Relaxed structures from a DFT study of Br on N's site in Si3N4 (P31c)

They can include metastable forms and reference structures, such as a clean host or a free molecule. Learned potentials proposed many of the starting structures, and made any amorphous part.

A periodic cell (BrN95Si72, charge -4), relaxed in r2SCAN:
168
Lattice="0 13.4278 0 11.6288 6.7139 0 -3.8763 6.7139 -11.2395" pbc="T T T"
Si -2.343 10.524 -11.234
Si 6.184 17.064 -11.167
Si 7.507 19.575 -11.231
Si 2.519 23.584 -11.233
Si 5.441 23.969 -11.236
N 5.352 13.32 -11.082
N 1.065 15.569 -11.074
Br 3.929 15.901 -11.096
N -2.624 8.825 -11.005
N 1.241 11.325 -11.01
N -2.461 13.422 -11.018
N -2.627 17.991 -11.027
N 1.422 20.129 -11.025
N 5.078 22.29 -11.013
Si 5.083 18.723 -9.817
N 6.653 19.849 -9.763
N 2.719 9.366 -9.699
N -1.679 11.109 -9.707
N 2.861 13.142 -9.697
N -1.188 16.034 -9.697
N 6.607 15.956 -9.661
N -1.028 19.829 -9.713
N 6.063 24.539 -9.705
Si 1.323 12.32 -9.593
Si -1.647 12.843 -9.606
Si 6.134 12.851 -9.615
N -0.01 13.425 -9.583
N 7.775 13.394 -9.604
Si 0.291 15.132 -9.602
Si 8.056 15.112 -9.606
N 2.06 17.826 -9.636
Si -2.55 18.997 -9.617
Si 2.259 19.562 -9.596
Si 4.174 21.806 -9.586
N 3.832 20.171 -9.485
N 0 8.953 -8.739
N 7.727 22.36 -8.742
Si 7.463 20.648 -8.49
Si -0.23 7.261 -8.432
Si 1.572 9.606 -8.436
Si -1.356 9.981 -8.439
Si 3.655 13.99 -8.38
N 3.875 15.684 -8.397
Si -2.338 16.298 -8.438
Si 5.486 16.384 -8.416
Si 2.504 16.729 -8.364
Si 6.387 23.405 -8.439
N -2.61 8.811 -8.217
N 1.201 11.297 -8.209
N -2.488 13.44 -8.226
N 5.296 13.435 -8.217
N 1.234 15.526 -8.21
N -2.678 17.988 -8.232
N 1.395 20.164 -8.204
N 5.104 22.277 -8.202
N 5.1 18.04 -8.111
N -1.04 7.02 -6.898
N 2.17 9.03 -6.895
N -1.168 10.804 -6.898
N 6.586 10.811 -6.915
N 2.797 13.661 -6.883
N -1.709 15.736 -6.908
N 6.122 15.747 -6.869
N 2.663 17.593 -6.851
N 6.712 20.448 -6.907
Si 2.235 7.288 -6.797
Si 0.303 11.726 -6.789
Si 8.058 11.731 -6.817
N -0.028 13.424 -6.782
N 7.747 13.428 -6.808
Si -1.663 14.002 -6.805
Si 6.122 14.025 -6.798
Si 1.299 14.539 -6.785
Si 9.058 14.553 -6.792
Si 4.182 18.453 -6.757
Si 5.178 21.258 -6.804
N 3.859 20.154 -6.724
N 3.872 11.18 -5.934
N -0.02 17.904 -5.928
N 7.742 17.912 -5.914
Si -0.239 6.164 -5.619
Si 2.521 10.151 -5.623
Si 5.453 10.534 -5.631
Si 3.65 12.864 -5.613
Si -1.377 16.87 -5.63
Si 6.388 16.872 -5.605
Si 1.547 17.26 -5.599
Si 9.312 17.253 -5.621
Si 7.511 19.602 -5.627
N 8.998 11.336 -5.455
N 1.405 6.701 -5.398
N 5.086 8.849 -5.414
N 1.237 11.311 -5.401
N 5.286 13.409 -5.417
N 1.199 15.561 -5.403
N 8.958 15.568 -5.403
N 5.098 18.015 -5.352
N 9.16 20.118 -5.411
N -1.177 2.613 -4.121
N -1.05 6.42 -4.101
N 2.721 9.33 -4.094
N 6.064 11.12 -4.124
N 2.844 13.116 -4.082
N 6.598 16.066 -4.064
N 2.16 17.835 -4.066
N 9.949 17.829 -4.099
N 6.712 19.849 -4.095
Si 2.236 6.144 -3.977
N 3.869 6.719 -3.957
Si 4.209 8.42 -3.98
Si 1.307 12.307 -3.975
Si 9.037 12.291 -3.987
Si 6.121 12.851 -3.982
N -0.012 13.427 -3.978
N 7.741 13.443 -4.026
Si 0.288 15.138 -3.97
Si 8.062 15.131 -3.97
Si 5.188 19.023 -3.955
Si 9.98 19.566 -3.98
N 0.002 8.95 -3.15
N 7.755 8.957 -3.083
N 3.872 15.678 -3.137
Si -0.244 7.261 -2.815
Si 7.518 7.274 -2.8
Si 1.572 9.591 -2.819
Si 9.357 9.634 -2.766
Si 6.428 10.059 -2.779
Si 3.655 13.991 -2.81
Si 5.445 16.316 -2.792
Si 2.521 16.702 -2.8
Si 10.284 16.701 -2.818
N 8.887 11.281 -2.677
N 1.408 6.744 -2.6
N 5.141 8.833 -2.607
N 1.207 11.277 -2.602
N 5.296 13.489 -2.619
N 1.27 15.52 -2.611
N 9.008 15.56 -2.602
N 5.076 18.005 -2.576
N 9.154 20.13 -2.596
N 10.183 8.997 -1.389
N 6.439 11.04 -1.377
N 2.72 4.073 -1.263
N 6.652 6.917 -1.318
N 2.176 9.022 -1.287
N 2.854 13.736 -1.282
N 10.61 13.76 -1.283
N 6.032 15.746 -1.259
N 10.477 17.504 -1.281
Si 4.178 5.007 -1.156
N 3.849 6.702 -1.175
Si 2.225 7.287 -1.166
Si 10.046 7.322 -1.207
Si 5.166 7.828 -1.19
Si 0.322 11.704 -1.165
N 0.032 13.389 -1.173
N 7.769 13.48 -1.238
Si 6.159 13.983 -1.178
Si 1.31 14.55 -1.164
Si 9.06 14.557 -1.163
Si 8.188 11.669 -0.922
N 0.013 4.485 -0.299
N 3.865 11.191 -0.298
N 7.744 17.906 -0.307
Si 7.541 6.176 -0.013
Si 2.55 10.136 0
Si 5.481 10.546 -0.018
Si 3.671 12.875 -0.006

A periodic cell (BrN95Si72, charge -3, atomic moments summing to 0.5 μB), relaxed in r2SCAN:
168
Lattice="0 13.4278 0 11.6288 6.7139 0 -3.8763 6.7139 -11.2395" pbc="T T T"
Si -2.323 10.514 -11.232
Si -1.339 16.844 -11.234
Si 2.522 23.578 -11.231
Si 5.447 23.961 -11.237
N 5.348 13.33 -11.068
N 1.085 15.565 -11.072
Br 3.967 15.972 -11.123
Si 6.276 16.985 -11.096
N -2.622 8.818 -11
N 1.248 11.32 -11.015
N -2.451 13.408 -11.024
N -2.635 17.986 -11.017
N 1.416 20.125 -11.028
N 5.088 22.279 -11.02
Si 5.151 18.731 -9.875
N 6.671 19.835 -9.77
N 2.726 9.335 -9.705
N -1.673 11.1 -9.704
N 2.864 13.134 -9.701
N -1.185 16.024 -9.695
N 2.086 17.819 -9.655
N -1.029 19.822 -9.706
N 6.066 24.528 -9.705
Si 1.326 12.312 -9.596
Si -1.639 12.835 -9.605
Si 6.136 12.838 -9.608
N -0.004 13.418 -9.588
N 7.777 13.384 -9.593
Si 0.296 15.125 -9.603
Si 8.083 15.091 -9.591
N 6.627 15.943 -9.632
Si -2.548 18.984 -9.602
Si 2.262 19.553 -9.605
N 3.865 20.119 -9.565
Si 4.188 21.78 -9.605
N 0.008 8.944 -8.74
N 7.735 22.351 -8.743
Si 7.474 20.642 -8.486
Si -0.222 7.253 -8.432
Si 1.581 9.594 -8.437
Si -1.345 9.973 -8.433
Si 3.656 13.962 -8.377
N 3.874 15.653 -8.424
Si -2.33 16.288 -8.427
Si 5.482 16.333 -8.388
Si 2.511 16.713 -8.376
Si 6.391 23.392 -8.441
N -2.599 8.799 -8.207
N 1.21 11.286 -8.213
N -2.48 13.432 -8.226
N 5.303 13.422 -8.209
N 1.236 15.522 -8.211
N -2.668 17.978 -8.213
N 5.08 18.001 -8.19
N 1.414 20.162 -8.213
N 5.11 22.251 -8.217
N -1.029 7.008 -6.895
N 2.178 9.021 -6.894
N -1.159 10.796 -6.896
N 6.591 10.796 -6.914
N 2.798 13.653 -6.882
N -1.706 15.726 -6.894
N 6.123 15.728 -6.858
N 2.674 17.577 -6.865
N 6.715 20.43 -6.912
Si 2.241 7.28 -6.797
Si 0.311 11.718 -6.791
Si 8.064 11.714 -6.796
N -0.023 13.415 -6.785
N 7.756 13.413 -6.794
Si -1.657 13.992 -6.803
Si 6.129 14.003 -6.788
Si 1.301 14.533 -6.785
Si 9.07 14.54 -6.782
Si 4.193 18.441 -6.801
N 3.866 20.141 -6.761
Si 5.185 21.247 -6.81
N 3.873 11.172 -5.935
N -0.019 17.893 -5.925
N 7.753 17.903 -5.917
Si -0.233 6.152 -5.616
Si 2.522 10.143 -5.622
Si 5.452 10.524 -5.636
Si 3.648 12.854 -5.611
Si -1.372 16.857 -5.613
Si 6.401 16.866 -5.605
Si 9.323 17.246 -5.618
Si 1.554 17.253 -5.606
Si 7.519 19.592 -5.627
N 1.411 6.69 -5.402
N 5.087 8.838 -5.42
N 1.24 11.303 -5.4
N 8.991 11.312 -5.415
N 5.286 13.399 -5.413
N 1.199 15.556 -5.403
N 8.965 15.559 -5.399
N 5.116 18.023 -5.39
N 9.165 20.114 -5.408
N -1.171 2.619 -4.089
N -1.044 6.403 -4.093
N 2.723 9.325 -4.091
N 6.065 11.114 -4.128
N 2.842 13.11 -4.083
N 6.601 16.058 -4.067
N 2.167 17.828 -4.072
N 9.95 17.83 -4.094
N 6.721 19.85 -4.095
Si 2.241 6.135 -3.981
N 3.873 6.713 -3.973
Si 4.207 8.413 -3.986
Si 1.308 12.3 -3.975
Si 9.045 12.285 -3.961
Si 6.117 12.846 -3.98
N -0.007 13.425 -3.977
N 7.744 13.43 -4.012
Si 0.297 15.134 -3.967
Si 8.065 15.123 -3.97
Si 5.193 19.021 -3.976
Si 9.986 19.567 -3.976
N 0.005 8.945 -3.146
N 7.761 8.973 -3.065
N 3.87 15.675 -3.144
Si -0.235 7.256 -2.817
Si 7.525 7.281 -2.801
Si 1.574 9.589 -2.816
Si 6.406 10.05 -2.789
Si 3.646 13.989 -2.815
Si 5.441 16.317 -2.804
Si 2.522 16.699 -2.803
Si 10.288 16.699 -2.818
Si 9.364 9.633 -2.735
N 1.415 6.736 -2.601
N 5.141 8.822 -2.61
N 1.209 11.275 -2.598
N 8.917 11.299 -2.595
N 5.286 13.491 -2.624
N 1.27 15.519 -2.605
N 9.011 15.557 -2.604
N 5.075 18.005 -2.595
N 9.169 20.158 -2.592
N 6.4 11.058 -1.398
N 2.726 4.071 -1.266
N 6.668 6.927 -1.312
N 2.178 9.016 -1.284
N 10.187 9.019 -1.335
N 7.736 13.511 -1.26
N 2.855 13.732 -1.281
N 10.606 13.743 -1.288
N 6.018 15.757 -1.264
N 10.477 17.503 -1.28
Si 4.187 5.003 -1.165
N 3.858 6.697 -1.179
Si 2.235 7.282 -1.17
Si 10.051 7.321 -1.187
Si 5.173 7.821 -1.189
Si 0.322 11.702 -1.161
N 0.032 13.391 -1.168
Si 6.124 14.008 -1.184
Si 1.316 14.546 -1.163
Si 9.062 14.558 -1.173
Si 8.077 11.747 -0.993
N 0.019 4.47 -0.294
N 3.853 11.185 -0.291
N 7.75 17.897 -0.305
Si 7.545 6.165 -0.012
Si 5.461 10.545 -0.023
Si 3.663 12.87 -0.003
Si 11.401 12.857 -0.003

A periodic cell (BrN95Si72, charge -1, atomic moments summing to 0.5 μB), relaxed in r2SCAN:
168
Lattice="0 13.4278 0 11.6288 6.7139 0 -3.8763 6.7139 -11.2395" pbc="T T T"
Si -2.307 10.526 -11.233
Si -1.376 16.847 -11.22
Si 6.412 16.817 -11.173
Si -0.238 19.6 -11.23
Si 2.52 23.584 -11.236
Si 5.449 23.963 -11.236
N 5.334 13.359 -11.055
N 1.134 15.576 -11.056
Br 4.095 16.112 -11.142
N -2.648 8.834 -11.008
N 1.247 11.324 -11.023
N -2.45 13.396 -11.024
N -2.66 17.99 -10.993
N 1.404 20.125 -11.022
N 5.088 22.279 -11.018
Si 5.178 18.925 -9.812
N 2.717 9.331 -9.708
N -1.686 11.107 -9.701
N 2.862 13.137 -9.705
N -1.18 16.03 -9.689
N 2.11 17.827 -9.683
N -1.042 19.835 -9.693
N 6.7 19.844 -9.747
N 6.061 24.534 -9.701
Si 1.324 12.313 -9.599
Si -1.632 12.842 -9.597
Si 6.127 12.84 -9.6
N -0.001 13.425 -9.595
N 7.762 13.402 -9.581
Si 0.3 15.129 -9.601
Si 8.102 15.096 -9.575
N 6.644 15.993 -9.633
Si -2.56 18.994 -9.58
Si 2.238 19.561 -9.599
N 3.867 20.128 -9.6
Si 4.186 21.819 -9.604
N 0.005 8.95 -8.738
N 7.743 22.369 -8.739
N 3.859 15.642 -8.481
Si 7.505 20.674 -8.454
Si -0.228 7.264 -8.421
Si 1.576 9.601 -8.431
Si -1.344 9.981 -8.424
Si 3.648 13.949 -8.375
Si -2.319 16.306 -8.413
Si 5.463 16.299 -8.391
Si 2.498 16.709 -8.391
Si 6.396 23.406 -8.43
N 5.042 17.984 -8.306
N -2.601 8.806 -8.195
N 1.208 11.292 -8.215
N -2.469 13.442 -8.219
N 5.301 13.433 -8.205
N 1.228 15.531 -8.207
N -2.664 17.994 -8.183
N 1.415 20.17 -8.211
N 5.116 22.251 -8.219
N -1.027 7.011 -6.883
N 2.181 9.025 -6.893
N -1.155 10.802 -6.893
N 6.591 10.801 -6.899
N 2.803 13.67 -6.876
N -1.704 15.733 -6.882
N 6.108 15.736 -6.869
N 2.687 17.569 -6.887
N 6.716 20.43 -6.911
Si 2.239 7.288 -6.789
Si 0.314 11.724 -6.787
Si 8.065 11.715 -6.76
N -0.017 13.421 -6.783
N 7.755 13.417 -6.77
Si -1.647 13.999 -6.791
Si 6.127 14.001 -6.781
Si 1.301 14.54 -6.781
Si 9.073 14.539 -6.769
Si 4.191 18.448 -6.843
N 3.87 20.144 -6.796
Si 5.189 21.256 -6.802
N 3.87 11.179 -5.928
N -0.017 17.897 -5.922
N 7.761 17.904 -5.924
Si -0.232 6.154 -5.606
Si 2.519 10.148 -5.617
Si 5.444 10.53 -5.63
Si 3.645 12.861 -5.604
Si -1.369 16.863 -5.603
Si 6.412 16.87 -5.61
Si 9.329 17.245 -5.616
Si 1.56 17.258 -5.614
Si 7.524 19.591 -5.624
N 1.412 6.69 -5.399
N 5.084 8.841 -5.414
N 1.24 11.308 -5.396
N 8.979 11.301 -5.357
N 5.286 13.408 -5.404
N 1.202 15.564 -5.402
N 8.964 15.559 -5.39
N 5.129 18.037 -5.442
N 9.166 20.119 -5.404
N -1.168 2.627 -4.077
N -1.036 6.39 -4.069
N 2.718 9.325 -4.088
N 6.065 11.117 -4.117
N 2.84 13.115 -4.076
N 6.597 16.052 -4.077
N 2.175 17.829 -4.081
N 9.945 17.829 -4.088
N 6.719 19.852 -4.096
Si 2.243 6.134 -3.98
N 3.872 6.713 -3.985
Si 4.196 8.412 -3.986
Si 1.308 12.301 -3.968
Si 6.113 12.851 -3.975
N -0.007 13.429 -3.972
N 7.749 13.419 -3.967
Si 0.305 15.135 -3.969
Si 8.064 15.121 -3.968
Si 5.189 19.021 -4
Si 9.99 19.565 -3.98
Si 9.059 12.285 -3.911
N -0.001 8.945 -3.131
N 3.871 15.675 -3.142
N 7.76 8.986 -3.036
Si -0.226 7.259 -2.807
Si 7.522 7.279 -2.803
Si 1.572 9.592 -2.812
Si 6.377 10.038 -2.797
Si 3.644 13.991 -2.812
Si 5.44 16.32 -2.813
Si 2.526 16.701 -2.81
Si 10.28 16.699 -2.814
Si 9.369 9.613 -2.74
N 1.419 6.732 -2.594
N 5.131 8.822 -2.606
N 1.21 11.276 -2.588
N 5.287 13.487 -2.612
N 1.269 15.526 -2.604
N 9.002 15.548 -2.594
N 5.072 18.008 -2.613
N 9.169 20.165 -2.596
N 8.966 11.301 -2.479
N 10.232 8.989 -1.352
N 6.37 11.044 -1.387
N 2.719 4.085 -1.273
N 6.686 6.961 -1.298
N 2.173 9.019 -1.274
N 2.852 13.746 -1.274
N 10.6 13.735 -1.277
N 6.032 15.759 -1.272
N 10.47 17.508 -1.278
Si 4.191 5.009 -1.176
N 3.864 6.705 -1.175
Si 2.24 7.286 -1.169
Si 10.055 7.276 -1.192
Si 5.177 7.827 -1.182
Si 0.321 11.695 -1.155
N 0.036 13.385 -1.163
N 7.729 13.489 -1.205
Si 6.103 14.021 -1.173
Si 1.314 14.548 -1.168
Si 9.064 14.56 -1.168
Si 7.983 11.752 -1.041
N -0.002 4.469 -0.298
N 3.812 11.199 -0.285
N 7.752 17.897 -0.308
Si 7.54 6.16 -0.01
Si 5.394 10.569 -0.02
Si 11.41 12.87 -0.004

A periodic cell (BrN95Si72, charge +1, atomic moments summing to 0.5 μB), relaxed in r2SCAN:
168
Lattice="0 13.4278 0 11.6288 6.7139 0 -3.8763 6.7139 -11.2395" pbc="T T T"
Si -2.291 10.614 -11.235
Si -1.379 16.846 -11.234
Si -0.245 19.614 -11.229
Si 7.507 19.619 -11.203
Si 2.527 23.59 -11.236
N -2.907 8.92 -11.088
N 1.194 15.587 -11.053
Br 4.529 16.981 -11.058
N 1.249 11.318 -11.015
N -2.449 13.375 -11.023
N 5.31 13.412 -11.042
N -2.661 17.983 -10.996
N 1.407 20.119 -11.018
N 5.069 22.267 -11.02
N 2.717 9.349 -9.704
N -1.682 11.111 -9.693
N 2.861 13.134 -9.704
N -1.153 16.036 -9.707
N 2.129 17.826 -9.72
N -1.055 19.868 -9.708
N 6.784 19.921 -9.658
N 6.057 24.537 -9.718
Si 1.329 12.311 -9.591
Si 6.117 12.84 -9.605
Si -1.617 12.858 -9.587
N 0.013 13.431 -9.599
N 7.761 13.389 -9.585
Si 0.324 15.133 -9.608
N 6.648 15.97 -9.633
Si -2.554 18.992 -9.593
Si 2.238 19.562 -9.59
N 3.863 20.16 -9.555
Si 4.179 21.857 -9.584
Si 8.092 15.06 -9.506
Si 5.263 19.122 -9.522
N 0.012 8.952 -8.749
N 3.886 15.677 -8.666
N 7.777 22.41 -8.722
Si -0.221 7.267 -8.421
Si 1.579 9.609 -8.427
Si -1.323 9.99 -8.414
Si 3.663 13.98 -8.413
Si -2.278 16.326 -8.42
Si 5.475 16.328 -8.384
Si 2.508 16.71 -8.42
Si 7.581 20.739 -8.382
Si 6.406 23.42 -8.438
N -2.576 8.804 -8.195
N 1.208 11.294 -8.209
N -2.423 13.461 -8.199
N 5.309 13.454 -8.215
N 1.251 15.536 -8.219
N -2.633 18.01 -8.196
N 5.124 18.023 -8.185
N 1.416 20.157 -8.206
N 5.133 22.259 -8.213
N -1.014 7.016 -6.885
N 2.189 9.025 -6.9
N -1.153 10.807 -6.889
N 6.589 10.823 -6.918
N 2.847 13.723 -6.894
N -1.666 15.74 -6.899
N 6.09 15.739 -6.872
N 2.712 17.541 -6.899
N 6.744 20.465 -6.88
Si 2.252 7.291 -6.788
Si 0.322 11.727 -6.779
Si 8.068 11.725 -6.796
N 0.013 13.425 -6.776
N 7.761 13.428 -6.78
Si -1.607 14.009 -6.775
Si 6.128 14.004 -6.783
Si 1.325 14.546 -6.79
Si 9.09 14.535 -6.76
Si 4.195 18.442 -6.773
N 3.886 20.143 -6.778
Si 5.202 21.265 -6.789
N 3.864 11.19 -5.943
N 0.008 17.905 -5.937
N 7.758 17.903 -5.92
Si 5.436 10.539 -5.656
Si -0.204 6.16 -5.619
Si 2.521 10.149 -5.622
Si 3.646 12.873 -5.616
Si -1.342 16.873 -5.637
Si 6.41 16.869 -5.601
Si 9.328 17.243 -5.615
Si 1.575 17.251 -5.621
Si 7.538 19.592 -5.611
N 1.431 6.692 -5.4
N 5.079 8.853 -5.413
N 1.245 11.308 -5.394
N 8.999 11.307 -5.417
N 5.289 13.408 -5.408
N 1.215 15.562 -5.41
N 8.962 15.556 -5.39
N 5.123 18.019 -5.389
N 9.184 20.116 -5.402
N -1.16 2.617 -4.118
N -1.023 6.397 -4.089
N 2.71 9.318 -4.097
N 6.062 11.107 -4.138
N 2.846 13.118 -4.076
N 6.6 16.045 -4.074
N 2.183 17.823 -4.086
N 9.952 17.807 -4.09
N 6.719 19.843 -4.087
Si 2.244 6.126 -3.978
N 3.87 6.699 -3.98
Si 4.175 8.395 -4.004
Si 1.316 12.294 -3.968
Si 9.077 12.305 -4.013
Si 6.105 12.844 -3.99
N -0.003 13.419 -3.967
N 7.746 13.411 -3.967
Si 0.31 15.123 -3.996
Si 8.063 15.119 -3.969
Si 5.193 19.017 -3.973
Si 9.999 19.538 -3.99
N -0.003 8.932 -3.12
N 3.88 15.676 -3.126
N 7.754 8.955 -3.043
Si 6.338 9.966 -2.872
Si -0.223 7.248 -2.804
Si 7.521 7.248 -2.797
Si 1.572 9.582 -2.817
Si 9.358 9.576 -2.821
Si 3.648 13.995 -2.812
Si 5.452 16.32 -2.807
Si 2.527 16.697 -2.818
Si 10.276 16.679 -2.813
N 1.418 6.716 -2.588
N 5.108 8.787 -2.623
N 1.219 11.267 -2.589
N 8.969 11.284 -2.62
N 5.293 13.469 -2.602
N 1.253 15.534 -2.616
N 8.996 15.518 -2.585
N 5.089 18.006 -2.585
N 9.149 20.101 -2.608
N 10.182 8.895 -1.427
N 6.352 10.945 -1.441
Si 7.873 11.746 -1.404
N 2.719 4.084 -1.272
N 6.713 7.01 -1.27
N 2.179 9.01 -1.277
N 10.595 13.724 -1.267
N 2.843 13.787 -1.255
N 6.059 15.745 -1.269
N 10.466 17.496 -1.281
Si 4.2 5.012 -1.164
N 3.871 6.706 -1.164
Si 10.028 7.189 -1.225
Si 2.242 7.278 -1.169
Si 5.183 7.829 -1.179
Si 0.324 11.669 -1.162
N 0.026 13.358 -1.164
Si 6.092 14.019 -1.161
Si 1.283 14.533 -1.21
Si 9.071 14.538 -1.155
N 7.738 13.414 -1.148
N -0.029 4.507 -0.292
N 3.801 11.215 -0.309
N 7.754 17.905 -0.316
Si 10.739 9.774 -0.051
Si 7.535 6.164 0.001
Si 5.361 10.575 -0.04
Si 9.319 17.239 -0.006

A periodic cell (BrN95Si72, charge -3, atomic moments summing to 0.5 μB), relaxed in r2SCAN:
168
Lattice="0 13.4278 0 11.6288 6.7139 0 -3.8763 6.7139 -11.2395" pbc="T T T"
Si -2.404 10.55 -11.235
Si 6.08 17.097 -11.157
Si 7.511 19.613 -11.215
Si 2.516 23.577 -11.223
Si 5.438 23.975 -11.234
N 5.35 13.318 -11.079
N 1.073 15.573 -11.075
Br 3.919 15.858 -11.051
N -2.669 8.851 -11.011
N 1.232 11.314 -11.001
N -2.462 13.432 -11.013
N -2.624 18.014 -11.026
N 1.436 20.125 -11.021
N 5.077 22.288 -11.016
N 2.72 9.331 -9.695
N -1.713 11.121 -9.709
N 2.859 13.14 -9.69
N -1.18 16.047 -9.698
N 2.111 17.824 -9.652
Si 5.217 18.816 -9.672
N -1.024 19.842 -9.711
N 6.691 19.892 -9.715
N 6.06 24.54 -9.701
Si 1.321 12.319 -9.588
Si -1.647 12.851 -9.598
Si 6.13 12.853 -9.611
N -0.009 13.428 -9.582
N 7.762 13.419 -9.602
Si 0.293 15.136 -9.603
Si 8.023 15.144 -9.606
N 6.569 16.01 -9.649
Si -2.555 19.023 -9.616
Si 2.27 19.555 -9.596
Si 4.19 21.795 -9.594
N 3.885 20.116 -9.543
N -0.005 8.964 -8.743
N 7.741 22.387 -8.729
Si -0.223 7.273 -8.436
Si 1.57 9.605 -8.432
Si -1.368 9.99 -8.445
Si 3.652 13.983 -8.369
N 3.874 15.682 -8.357
Si -2.321 16.323 -8.435
Si 5.483 16.352 -8.355
Si 2.506 16.727 -8.357
Si 7.501 20.692 -8.444
Si 6.386 23.413 -8.435
N -2.627 8.824 -8.221
N 1.204 11.296 -8.206
N 5.298 13.443 -8.211
N -2.472 13.457 -8.212
N 1.235 15.533 -8.21
N -2.673 18.009 -8.233
N 1.417 20.181 -8.214
N 5.111 22.263 -8.206
N 5.116 18.026 -8.086
N -1.033 7.034 -6.901
N 2.17 9.033 -6.891
N -1.17 10.811 -6.902
N 6.582 10.817 -6.913
N 2.792 13.658 -6.878
N -1.697 15.748 -6.907
N 2.661 17.607 -6.854
N 6.722 20.462 -6.888
Si 2.238 7.295 -6.789
Si 0.303 11.728 -6.787
Si 8.058 11.736 -6.82
N -0.022 13.428 -6.777
N 7.75 13.43 -6.801
Si -1.651 14.014 -6.792
Si 6.125 14.015 -6.784
Si 1.302 14.543 -6.782
Si 9.059 14.562 -6.797
N 6.134 15.738 -6.838
Si 5.185 21.264 -6.793
Si 4.178 18.456 -6.737
N 3.865 20.158 -6.74
N 3.867 11.182 -5.931
N -0.017 17.915 -5.927
N 7.742 17.919 -5.908
Si -0.235 6.176 -5.621
Si 2.515 10.155 -5.618
Si 5.446 10.54 -5.631
Si 3.643 12.865 -5.606
Si -1.369 16.878 -5.631
Si 6.394 16.878 -5.585
Si 1.547 17.268 -5.595
Si 9.315 17.259 -5.62
Si 7.517 19.606 -5.612
N 9 11.338 -5.459
N 1.409 6.706 -5.396
N 5.081 8.854 -5.409
N 1.234 11.314 -5.396
N 5.282 13.407 -5.409
N 1.203 15.569 -5.403
N 8.956 15.573 -5.403
N 9.164 20.128 -5.403
N 5.098 18.017 -5.343
N -1.174 2.616 -4.122
N -1.049 6.431 -4.103
N 2.715 9.334 -4.089
N 6.061 11.121 -4.122
N 2.842 13.12 -4.074
N 2.158 17.84 -4.063
N 9.946 17.835 -4.095
N 6.711 19.845 -4.083
Si 2.232 6.148 -3.971
N 3.866 6.72 -3.958
Si 4.198 8.422 -3.979
Si 1.305 12.311 -3.971
Si 9.04 12.31 -4.018
Si 6.115 12.851 -3.979
N -0.01 13.432 -3.976
N 7.736 13.449 -4.019
Si 0.295 15.14 -3.972
Si 8.061 15.139 -3.971
N 6.597 16.072 -4.05
Si 9.983 19.572 -3.974
Si 5.184 19.023 -3.94
N -0.002 8.957 -3.141
N 7.749 8.957 -3.084
N 3.867 15.684 -3.119
Si -0.244 7.269 -2.812
Si 7.518 7.271 -2.794
Si 1.568 9.601 -2.813
Si 9.355 9.62 -2.783
Si 6.409 10.04 -2.797
Si 3.649 13.996 -2.801
Si 5.44 16.32 -2.781
Si 2.512 16.71 -2.791
Si 10.281 16.708 -2.814
N 8.898 11.285 -2.711
N 1.404 6.75 -2.594
N 5.132 8.828 -2.606
N 1.203 11.286 -2.597
N 5.293 13.486 -2.612
N 1.261 15.529 -2.607
N 9.005 15.561 -2.6
N 5.06 18.005 -2.562
N 9.158 20.145 -2.591
N 10.141 9.027 -1.367
N 6.455 11.022 -1.39
N 2.678 4.095 -1.256
N 6.65 6.917 -1.314
N 2.176 9.032 -1.282
N 2.853 13.75 -1.269
N 10.605 13.768 -1.274
N 6.042 15.74 -1.255
N 10.472 17.511 -1.276
N 3.844 6.703 -1.167
Si 2.225 7.298 -1.163
Si 10.039 7.336 -1.197
Si 5.162 7.823 -1.187
Si 0.317 11.717 -1.163
N 0.024 13.406 -1.173
N 7.775 13.46 -1.228
Si 6.155 13.983 -1.178
Si 1.305 14.563 -1.158
Si 9.06 14.562 -1.167
Si 4.158 5.005 -1.141
Si 8.173 11.668 -1.091
N -0.071 4.515 -0.275
N 3.877 11.2 -0.294
N 7.737 17.903 -0.293
Si 7.538 6.177 -0.006
Si 2.549 10.152 0.001
Si 5.488 10.544 -0.023
Si 3.674 12.884 -0.001
